Relaxed structures: Pt2SSe2Te

In Pt2SSe2Te, one S atom in 4 was replaced by P or As. All runs used one cell of 24 atoms, in which the atoms and the lattice relaxed.

Pt2SSe2Te (P3m1), relaxed in rev-vdW-DF2 (CP2K):
{"group": "P3m1", "cell": {"a": 3.821, "c": 10.134}, "sites": [["Pt", "1a", 0, 0, 0.4982], ["Pt", "1a", 0, 0, 0.9911], ["S", "1b", "1/3", "2/3", 0.3861], ["Se", "1b", "1/3", "2/3", 0.8602], ["Se", "1c", "2/3", "1/3", 0.6252], ["Te", "1c", "2/3", "1/3", 0.1393]]}

P substituting for S in Pt2SSe2Te (P3m1), 1 in 4, relaxed in PBE+D3(BJ) (VASP):
{"group": "P3m1", "cell": {"a": 7.595, "c": 9.518}, "sites": [["P", "1a", 0, 0, 0.3774], ["Pt", "1b", "1/3", "2/3", 0.4936], ["Pt", "1b", "1/3", "2/3", 0.998], ["Pt", "3d", 0.332, 0.166, 0.4932], ["Pt", "3d", 0.3335, 0.1668, 0.9955], ["S", "3d", 0.5006, 0.0013, 0.3772], ["Se", "1a", 0, 0, 0.858], ["Se", "1c", "2/3", "1/3", 0.6345], ["Se", "3d", 0.0006, 0.5003, 0.8588], ["Se", "3d", 0.1653, 0.3306, 0.6233], ["Te", "1c", "2/3", "1/3", 0.1471], ["Te", "3d", 0.1648, 0.3296, 0.1492]]}

P substituting for S in Pt2SSe2Te (P3m1), 1 in 4, relaxed in rev-vdW-DF2 (CP2K):
{"group": "P3m1", "cell": {"a": 7.65, "c": 10.024}, "sites": [["P", "1a", 0, 0, 0.3837], ["Pt", "1b", "1/3", "2/3", 0.4946], ["Pt", "1b", "1/3", "2/3", 0.9952], ["Pt", "3d", 0.3324, 0.1662, 0.4943], ["Pt", "3d", 0.3334, 0.1667, 0.9934], ["S", "3d", 0.5008, 0.0017, 0.3832], ["Se", "1a", 0, 0, 0.8612], ["Se", "1c", "2/3", "1/3", 0.632], ["Se", "3d", 0.0004, 0.5002, 0.8619], ["Se", "3d", 0.1653, 0.3306, 0.6205], ["Te", "1c", "2/3", "1/3", 0.142], ["Te", "3d", 0.1653, 0.3307, 0.1438]]}

As substituting for S in Pt2SSe2Te (P3m1), 1 in 4, relaxed in PBE+D3(BJ) (VASP):
{"group": "P3m1", "cell": {"a": 7.618, "c": 9.582}, "sites": [["As", "1a", 0, 0, 0.3698], ["Pt", "1b", "1/3", "2/3", 0.4944], ["Pt", "1b", "1/3", "2/3", 0.9955], ["Pt", "3d", 0.3338, 0.1669, 0.9945], ["Pt", "3d", 0.3375, 0.1687, 0.4965], ["S", "3d", 0.5017, 0.0033, 0.3805], ["Se", "1a", 0, 0, 0.8579], ["Se", "1c", "2/3", "1/3", 0.6414], ["Se", "3d", 0.1652, 0.3303, 0.6226], ["Se", "3d", 0.5001, 0.0002, 0.8589], ["Te", "1c", "2/3", "1/3", 0.1456], ["Te", "3d", 0.1656, 0.3313, 0.1455]]}

As substituting for S in Pt2SSe2Te (P3m1), 1 in 4, relaxed in rev-vdW-DF2 (CP2K):
{"group": "P3m1", "cell": {"a": 7.671, "c": 10.084}, "sites": [["As", "1a", 0, 0, 0.374], ["Pt", "1b", "1/3", "2/3", 0.4958], ["Pt", "1b", "1/3", "2/3", 0.9927], ["Pt", "3d", 0.3336, 0.1668, 0.9923], ["Pt", "3d", 0.3378, 0.1689, 0.4976], ["S", "3d", 0.502, 0.004, 0.3869], ["Se", "1a", 0, 0, 0.861], ["Se", "1c", "2/3", "1/3", 0.6391], ["Se", "3d", 0.1649, 0.3299, 0.6198], ["Se", "3d", 0.5002, 0.0005, 0.8618], ["Te", "1c", "2/3", "1/3", 0.1404], ["Te", "3d", 0.1659, 0.3317, 0.1407]]}
